Relaxed structures: Cu2SnS3

Biaxial strain was applied to Cu2SnS3 in the (001) plane. Positive strain is tensile. The atoms and the rest of the lattice relaxed, so that the only stress is the imposed one.

Cu2SnS3 (Cc), relaxed in PBEsol+D3(BJ) (GPAW):
{"group": "Cc", "cell": {"a": 6.535, "b": 11.31, "c": 6.557, "beta": 109.71}, "sites": [["Cu", "4a", 0.4777, 0.0811, 0.4865], ["Cu", "4a", 0.4874, 0.2499, 0.9866], ["S", "4a", 0.3464, 0.4086, 0.1029], ["S", "4a", 0.3523, 0.2367, 0.6237], ["S", "4a", 0.389, 0.0854, 0.1235], ["Sn", "4a", 0.4998, 0.4067, 0.5058]]}

Cu2SnS3 (Cc), relaxed in WC (SIESTA):
{"group": "Cc", "cell": {"a": 6.626, "b": 11.467, "c": 6.659, "beta": 109.76}, "sites": [["Cu", "4a", 0.0117, 0.2512, 0.5131], ["Cu", "4a", 0.0227, 0.4193, 0.0134], ["S", "4a", 0.1086, 0.4147, 0.3747], ["S", "4a", 0.1484, 0.2651, 0.8746], ["S", "4a", 0.1552, 0.0928, 0.4002], ["Sn", "4a", 0.0006, 0.0944, 0.995]]}

Cu2SnS3 (Cc), -2.4% biaxial strain in the (001) plane, relaxed in r2SCAN (VASP):
{"group": "Cc", "cell": {"a": 6.482, "b": 11.223, "c": 6.755, "beta": 108.83}, "sites": [["Cu", "4a", 0.4758, 0.0822, 0.4819], ["Cu", "4a", 0.4863, 0.2475, 0.9811], ["S", "4a", 0.35, 0.4084, 0.1093], ["S", "4a", 0.3546, 0.2389, 0.6277], ["S", "4a", 0.3876, 0.0843, 0.1278], ["Sn", "4a", 0.4984, 0.4076, 0.5011]]}

Cu2SnS3 (Cc), -2.4% biaxial strain in the (001) plane, relaxed in PBE (VASP):
{"group": "Cc", "cell": {"a": 6.548, "b": 11.341, "c": 6.83, "beta": 108.88}, "sites": [["Cu", "4a", 0.4751, 0.0817, 0.4817], ["Cu", "4a", 0.487, 0.2475, 0.9813], ["S", "4a", 0.3489, 0.4074, 0.1081], ["S", "4a", 0.3549, 0.2382, 0.6283], ["S", "4a", 0.3889, 0.0845, 0.1282], ["Sn", "4a", 0.498, 0.4078, 0.5014]]}

Cu2SnS3 (Cc), -2.4% biaxial strain in the (001) plane, relaxed in WC (SIESTA):
{"group": "Cc", "cell": {"a": 6.467, "b": 11.191, "c": 6.771, "beta": 108.87}, "sites": [["Cu", "4a", 0.4738, 0.081, 0.4799], ["Cu", "4a", 0.4875, 0.2486, 0.9812], ["S", "4a", 0.3452, 0.4061, 0.1049], ["S", "4a", 0.3532, 0.2346, 0.6312], ["S", "4a", 0.3947, 0.0851, 0.1303], ["Sn", "4a", 0.4983, 0.4061, 0.5014]]}

Cu2SnS3 (Cc), -1.2% biaxial strain in the (001) plane, relaxed in r2SCAN (VASP):
{"group": "Cc", "cell": {"a": 6.561, "b": 11.361, "c": 6.709, "beta": 109.25}, "sites": [["Cu", "4a", 0.0128, 0.2524, 0.5159], ["Cu", "4a", 0.0229, 0.4184, 0.0152], ["S", "4a", 0.1143, 0.4154, 0.3747], ["S", "4a", 0.1456, 0.261, 0.8749], ["S", "4a", 0.1503, 0.0908, 0.3931], ["Sn", "4a", 0.0013, 0.0928, 0.9971]]}

Cu2SnS3 (Cc), -1.2% biaxial strain in the (001) plane, relaxed in PBE (VASP):
{"group": "Cc", "cell": {"a": 6.629, "b": 11.48, "c": 6.783, "beta": 109.3}, "sites": [["Cu", "4a", 0.0122, 0.2526, 0.5158], ["Cu", "4a", 0.0236, 0.4185, 0.0153], ["S", "4a", 0.1129, 0.4155, 0.3743], ["S", "4a", 0.1455, 0.2615, 0.8743], ["S", "4a", 0.1513, 0.0921, 0.3943], ["Sn", "4a", 0.0017, 0.0924, 0.997]]}

Cu2SnS3 (Cc), -1.2% biaxial strain in the (001) plane, relaxed in WC (SIESTA):
{"group": "Cc", "cell": {"a": 6.547, "b": 11.329, "c": 6.713, "beta": 109.3}, "sites": [["Cu", "4a", 0.4757, 0.0807, 0.4834], ["Cu", "4a", 0.488, 0.2487, 0.9842], ["S", "4a", 0.345, 0.4066, 0.1022], ["S", "4a", 0.3525, 0.2347, 0.6283], ["S", "4a", 0.3929, 0.0852, 0.1277], ["Sn", "4a", 0.4987, 0.4059, 0.5032]]}

Cu2SnS3 (Cc), +1.2% biaxial strain in the (001) plane, relaxed in r2SCAN (VASP):
{"group": "Cc", "cell": {"a": 6.721, "b": 11.637, "c": 6.623, "beta": 110.07}, "sites": [["Cu", "4a", 0.4791, 0.0819, 0.49], ["Cu", "4a", 0.4884, 0.2472, 0.9892], ["S", "4a", 0.3494, 0.4101, 0.1031], ["S", "4a", 0.3535, 0.2399, 0.6201], ["S", "4a", 0.3824, 0.0844, 0.1205], ["Sn", "4a", 0.4999, 0.407, 0.5062]]}

Cu2SnS3 (Cc), +1.2% biaxial strain in the (001) plane, relaxed in PBE (VASP):
{"group": "Cc", "cell": {"a": 6.79, "b": 11.759, "c": 6.7, "beta": 110.1}, "sites": [["Cu", "4a", 0.0109, 0.2531, 0.511], ["Cu", "4a", 0.0217, 0.4184, 0.0101], ["S", "4a", 0.116, 0.4156, 0.3786], ["S", "4a", 0.1464, 0.2607, 0.879], ["S", "4a", 0.1517, 0.0912, 0.3981], ["Sn", "4a", 0.0007, 0.0926, 0.9942]]}

Cu2SnS3 (Cc), +1.2% biaxial strain in the (001) plane, relaxed in WC (SIESTA):
{"group": "Cc", "cell": {"a": 6.706, "b": 11.604, "c": 6.609, "beta": 110.19}, "sites": [["Cu", "4a", 0.0113, 0.2511, 0.5105], ["Cu", "4a", 0.0213, 0.4194, 0.0105], ["S", "4a", 0.1101, 0.4147, 0.3772], ["S", "4a", 0.1491, 0.265, 0.8774], ["S", "4a", 0.1555, 0.0924, 0.4024], ["Sn", "4a", 0, 0.0947, 0.9931]]}

Cu2SnS3 (Cc), +2.4% biaxial strain in the (001) plane, relaxed in r2SCAN (VASP):
{"group": "Cc", "cell": {"a": 6.8, "b": 11.775, "c": 6.584, "beta": 110.46}, "sites": [["Cu", "4a", 0.0108, 0.2533, 0.5092], ["Cu", "4a", 0.0207, 0.4182, 0.0077], ["S", "4a", 0.1191, 0.4156, 0.3814], ["S", "4a", 0.1468, 0.2596, 0.8823], ["S", "4a", 0.1505, 0.0894, 0.3983], ["Sn", "4a", 0.4994, 0.4069, 0.4921]]}

Cu2SnS3 (Cc), +2.4% biaxial strain in the (001) plane, relaxed in PBE (VASP):
{"group": "Cc", "cell": {"a": 6.87, "b": 11.898, "c": 6.662, "beta": 110.49}, "sites": [["Cu", "4a", 0.4787, 0.0815, 0.4919], ["Cu", "4a", 0.4897, 0.2464, 0.9907], ["S", "4a", 0.3484, 0.4092, 0.1006], ["S", "4a", 0.3533, 0.2397, 0.6188], ["S", "4a", 0.3826, 0.0844, 0.1196], ["Sn", "4a", 0.5, 0.4072, 0.5074]]}

Cu2SnS3 (Cc), +2.4% biaxial strain in the (001) plane, relaxed in PBEsol+D3(BJ) (GPAW):
{"group": "Cc", "cell": {"a": 6.693, "b": 11.584, "c": 6.458, "beta": 110.62}, "sites": [["Cu", "4a", 0.0115, 0.2498, 0.5081], ["Cu", "4a", 0.0195, 0.4193, 0.0077], ["S", "4a", 0.1142, 0.4144, 0.3818], ["S", "4a", 0.1493, 0.2631, 0.8823], ["S", "4a", 0.1541, 0.0903, 0.4014], ["Sn", "4a", 0.4988, 0.4062, 0.4897]]}

Cu2SnS3 (Cc), +2.4% biaxial strain in the (001) plane, relaxed in WC (SIESTA):
{"group": "Cc", "cell": {"a": 6.785, "b": 11.742, "c": 6.561, "beta": 110.62}, "sites": [["Cu", "4a", 0.0108, 0.2511, 0.5082], ["Cu", "4a", 0.0201, 0.4194, 0.008], ["S", "4a", 0.1114, 0.4147, 0.3796], ["S", "4a", 0.1499, 0.2648, 0.8802], ["S", "4a", 0.1558, 0.0921, 0.4042], ["Sn", "4a", 0.4993, 0.4052, 0.4909]]}

Cu2SnS3 (Cc), +2.4% biaxial strain in the (001) plane, other dimensions held, relaxed in r2SCAN (VASP):
{"group": "Cc", "cell": {"a": 6.8, "b": 11.775, "c": 6.681, "beta": 110.1}, "sites": [["Cu", "4a", 0.4782, 0.0821, 0.4903], ["Cu", "4a", 0.4896, 0.2456, 0.9894], ["S", "4a", 0.3502, 0.4103, 0.1035], ["S", "4a", 0.3544, 0.241, 0.6199], ["S", "4a", 0.3807, 0.0841, 0.1201], ["Sn", "4a", 0.4996, 0.4074, 0.5057]]}

Cu2SnS3 (Cc), +2.4% biaxial strain in the (001) plane, other dimensions held, relaxed in PBE (VASP):
{"group": "Cc", "cell": {"a": 6.87, "b": 11.898, "c": 6.758, "beta": 110.14}, "sites": [["Cu", "4a", 0.4781, 0.0816, 0.4903], ["Cu", "4a", 0.4898, 0.2455, 0.9889], ["S", "4a", 0.3491, 0.4089, 0.1024], ["S", "4a", 0.3543, 0.2401, 0.6206], ["S", "4a", 0.3824, 0.0842, 0.1211], ["Sn", "4a", 0.4991, 0.4076, 0.5055]]}

Cu2SnS3 (Cc), +2.4% biaxial strain in the (001) plane, other dimensions held, relaxed in WC (SIESTA):
{"group": "Cc", "cell": {"a": 6.785, "b": 11.742, "c": 6.677, "beta": 110.19}, "sites": [["Cu", "4a", 0.4789, 0.0811, 0.4897], ["Cu", "4a", 0.4894, 0.2477, 0.9901], ["S", "4a", 0.3448, 0.407, 0.0976], ["S", "4a", 0.3516, 0.236, 0.6227], ["S", "4a", 0.3886, 0.0847, 0.1227], ["Sn", "4a", 0.4994, 0.4059, 0.5063]]}
